Relaxed structures: MgGe2SnO5

In MgGe2SnO5, every Sn atom was replaced by Si, Hf or Pb. Each began in the structure of MgGe2SnO5, and the atoms and the lattice relaxed within its symmetry.

MgGe2PbO5 (P3m1), held on the lattice of MgGe2SnO5, relaxed in rVV10:
{"group": "P3m1", "cell": {"a": 3.253, "c": 14.8}, "sites": [["Ge", "1b", "1/3", "2/3", 0.8429], ["Ge", "1c", "2/3", "1/3", 0.0892], ["Mg", "1a", 0, 0, 0.6123], ["O", "1a", 0, 0, 0.0273], ["O", "1b", "1/3", "2/3", 0.2645], ["O", "1b", "1/3", "2/3", 0.6082], ["O", "1c", "2/3", "1/3", 0.4263], ["O", "1c", "2/3", "1/3", 0.7822], ["Pb", "1a", 0, 0, 0.3469]]}
